Relaxed structures: HfSnO4

The outermost plane of O on both faces of a (010) film of HfSnO4 was replaced by S or Se. The film has 18 atoms in its cell. They relaxed, at the in-plane lattice that an earlier step gave it.

A (010) film of HfSnO4, about 7 Å thick ({100} on the underlying tetragonal axes), relaxed in PBEsol (VASP):
18
Lattice="5.77 0.0027 0 -2.1858 5.3595 0 0 0 19.6841" pbc="T T F"
O 0.315 1.727 6.446
O 2.173 4.352 6.448
Hf 5.678 0.079 7.426
Sn 1.749 2.689 7.465
O 1.814 0.728 8.255
O 3.602 3.4 8.293
O 4.611 0.759 8.943
O 0.643 3.475 8.98
Hf 2.885 0.001 9.842
Sn -1.093 2.68 9.842
O 2.941 1.887 10.704
O -1.027 4.603 10.741
O -0.018 1.962 11.391
O 1.77 4.634 11.429
Sn 1.835 2.673 12.219
Hf -2.094 5.283 12.259
O 1.411 1.01 13.236
O 3.269 3.635 13.238

A (010) film of HfSnO4, about 7 Å thick ({100} on the underlying tetragonal axes), with S for the outermost O, relaxed in PBEsol (VASP):
18
Lattice="5.77 0.0027 0 -2.1858 5.3595 0 0 0 19.8071" pbc="T T F"
S 2.508 4.316 5.821
S -0.195 1.793 6.157
Sn 1.672 2.717 7.336
Hf -2.07 5.308 7.742
O 1.872 0.799 8.274
O 3.442 3.396 8.462
O 0.578 3.533 8.944
O 4.664 0.703 9.121
Hf 2.885 0.001 9.904
Sn -1.093 2.68 9.904
O -1.08 4.659 10.686
O 3.007 1.829 10.863
O 0.142 1.966 11.345
O 1.712 4.563 11.534
Hf 5.654 0.054 12.065
Sn 1.913 2.645 12.471
S 3.779 3.57 13.65
S 1.076 1.046 13.986

A (010) film of HfSnO4, about 7 Å thick ({100} on the underlying tetragonal axes), with Se for the outermost O, relaxed in PBEsol (VASP):
18
Lattice="5.77 0.0027 0 -2.1858 5.3595 0 0 0 19.8071" pbc="T T F"
Se 2.643 4.248 5.623
Se -0.351 1.864 6.071
Sn 1.682 2.707 7.321
Hf -2.067 5.311 7.742
O 1.865 0.78 8.265
O 3.425 3.426 8.477
O 0.588 3.526 8.951
O 4.654 0.712 9.113
Hf 2.885 0.001 9.904
Sn -1.093 2.68 9.904
O -1.07 4.651 10.694
O 2.996 1.836 10.856
O 0.159 1.936 11.33
O 1.719 4.582 11.543
Hf 5.651 0.051 12.065
Sn 1.902 2.655 12.487
Se 3.935 3.498 13.736
Se 0.941 1.115 14.184
